Relaxed structures: CoSb2O6

In CoSb2O6, every Co atom was replaced by Fe, Ni or Zn. Each began in the structure of CoSb2O6, and the atoms and the lattice relaxed within its symmetry.

CoSb2O6 (P-31m), spin-polarized, relaxed in PBEsol (VASP):
{"group": "P-31m", "cell": {"a": 5.198, "c": 4.407}, "sites": [["Co", "1a", 0, 0, 0], ["O", "6k", 0, 0.3459, 0.2571], ["Sb", "2d", "1/3", "2/3", 0.5]]}

CoSb2O6 (P-31m), spin-polarized, relaxed in N12 (VASP):
{"group": "P-31m", "cell": {"a": 5.157, "c": 4.42}, "sites": [["Co", "1a", 0, 0, 0], ["O", "6k", 0, 0.3485, 0.2621], ["Sb", "2d", "1/3", "2/3", 0.5]]}

CoSb2O6 (P-31m), spin-polarized, relaxed in LDA (GPAW):
{"group": "P-31m", "cell": {"a": 5.133, "c": 4.322}, "sites": [["Co", "1a", 0, 0, 0], ["O", "6k", 0, 0.3451, 0.2565], ["Sb", "2d", "1/3", "2/3", 0.5]]}

FeSb2O6 (P-31m), spin-polarized, relaxed in r2SCAN (VASP):
{"group": "P-31m", "cell": {"a": 5.203, "c": 4.497}, "sites": [["Fe", "1a", 0, 0, 0], ["O", "6k", 0, 0.3497, 0.2632], ["Sb", "2d", "1/3", "2/3", 0.5]]}

ZnSb2O6 (P-31m), relaxed in N12 (VASP):
{"group": "P-31m", "cell": {"a": 5.161, "c": 4.487}, "sites": [["O", "6k", 0, 0.3516, 0.2647], ["Sb", "2d", "1/3", "2/3", 0.5], ["Zn", "1a", 0, 0, 0]]}

ZnSb2O6 (P-31m), relaxed in LDA (GPAW):
{"group": "P-31m", "cell": {"a": 5.135, "c": 4.387}, "sites": [["O", "6k", 0, 0.3496, 0.2595], ["Sb", "2d", "1/3", "2/3", 0.5], ["Zn", "1a", 0, 0, 0]]}

ZnSb2O6 (P-31m), relaxed in r2SCAN (VASP):
{"group": "P-31m", "cell": {"a": 5.188, "c": 4.494}, "sites": [["O", "6k", 0, 0.3514, 0.263], ["Sb", "2d", "1/3", "2/3", 0.5], ["Zn", "1a", 0, 0, 0]]}
